Relaxed structures: SnGeSi6

In SnGeSi6, every Si atom was replaced by C or Pb. Each began in the structure of SnGeSi6, and the atoms and the lattice relaxed within its symmetry.

SnGeSi6 (P3m1), relaxed in LDA (CP2K):
{"group": "P3m1", "cell": {"a": 3.898, "c": 12.932}, "sites": [["Ge", "1b", "1/3", "2/3", 0.5274], ["Si", "1b", "1/3", "2/3", 0.046], ["Si", "1b", "1/3", "2/3", 0.2265], ["Si", "1b", "1/3", "2/3", 0.7126], ["Si", "1c", "2/3", "1/3", 0.2844], ["Si", "1c", "2/3", "1/3", 0.466], ["Si", "1c", "2/3", "1/3", 0.7695], ["Sn", "1c", "2/3", "1/3", 0.9676]]}

SnGeC6 (P3m1), relaxed in PBEsol (our DFT code):
{"group": "P3m1", "cell": {"a": 2.948, "c": 10.228}, "sites": [["C", "1b", "1/3", "2/3", 0.0893], ["C", "1b", "1/3", "2/3", 0.2319], ["C", "1b", "1/3", "2/3", 0.7099], ["C", "1c", "2/3", "1/3", 0.2887], ["C", "1c", "2/3", "1/3", 0.4363], ["C", "1c", "2/3", "1/3", 0.7541], ["Ge", "1b", "1/3", "2/3", 0.515], ["Sn", "1c", "2/3", "1/3", 0.9749]]}

SnGeC6 (P3m1), relaxed in HSE06 (our DFT code):
{"group": "P3m1", "cell": {"a": 2.979, "c": 10.062}, "sites": [["C", "1b", "1/3", "2/3", 0.0823], ["C", "1b", "1/3", "2/3", 0.2298], ["C", "1b", "1/3", "2/3", 0.7119], ["C", "1c", "2/3", "1/3", 0.2862], ["C", "1c", "2/3", "1/3", 0.4387], ["C", "1c", "2/3", "1/3", 0.7595], ["Ge", "1b", "1/3", "2/3", 0.5134], ["Sn", "1c", "2/3", "1/3", 0.9781]]}

SnGeC6 (P3m1), relaxed in LDA (CP2K):
{"group": "P3m1", "cell": {"a": 2.944, "c": 9.974}, "sites": [["C", "1b", "1/3", "2/3", 0.0817], ["C", "1b", "1/3", "2/3", 0.2295], ["C", "1b", "1/3", "2/3", 0.7121], ["C", "1c", "2/3", "1/3", 0.2865], ["C", "1c", "2/3", "1/3", 0.439], ["C", "1c", "2/3", "1/3", 0.7591], ["Ge", "1b", "1/3", "2/3", 0.5145], ["Sn", "1c", "2/3", "1/3", 0.9777]]}

SnGePb6 (P3m1), unstable to distortion according to a learned potential, relaxed in PBEsol (our DFT code):
{"group": "P3m1", "cell": {"a": 4.732, "c": 15.621}, "sites": [["Ge", "1b", "1/3", "2/3", 0.5294], ["Pb", "1b", "1/3", "2/3", 0.0273], ["Pb", "1b", "1/3", "2/3", 0.2196], ["Pb", "1b", "1/3", "2/3", 0.7053], ["Pb", "1c", "2/3", "1/3", 0.2916], ["Pb", "1c", "2/3", "1/3", 0.4852], ["Pb", "1c", "2/3", "1/3", 0.7776], ["Sn", "1c", "2/3", "1/3", 0.9641]]}

SnGePb6 (P3m1), unstable to distortion according to a learned potential, relaxed in HSE06 (our DFT code):
{"group": "P3m1", "cell": {"a": 4.748, "c": 15.697}, "sites": [["Ge", "1b", "1/3", "2/3", 0.5325], ["Pb", "1b", "1/3", "2/3", 0.0271], ["Pb", "1b", "1/3", "2/3", 0.2186], ["Pb", "1b", "1/3", "2/3", 0.7082], ["Pb", "1c", "2/3", "1/3", 0.2885], ["Pb", "1c", "2/3", "1/3", 0.4813], ["Pb", "1c", "2/3", "1/3", 0.7789], ["Sn", "1c", "2/3", "1/3", 0.9649]]}

SnGePb6 (P3m1), unstable to distortion according to a learned potential, relaxed in LDA (CP2K):
{"group": "P3m1", "cell": {"a": 4.588, "c": 15.159}, "sites": [["Ge", "1b", "1/3", "2/3", 0.5316], ["Pb", "1b", "1/3", "2/3", 0.0288], ["Pb", "1b", "1/3", "2/3", 0.2195], ["Pb", "1b", "1/3", "2/3", 0.7086], ["Pb", "1c", "2/3", "1/3", 0.2883], ["Pb", "1c", "2/3", "1/3", 0.4801], ["Pb", "1c", "2/3", "1/3", 0.7782], ["Sn", "1c", "2/3", "1/3", 0.9649]]}
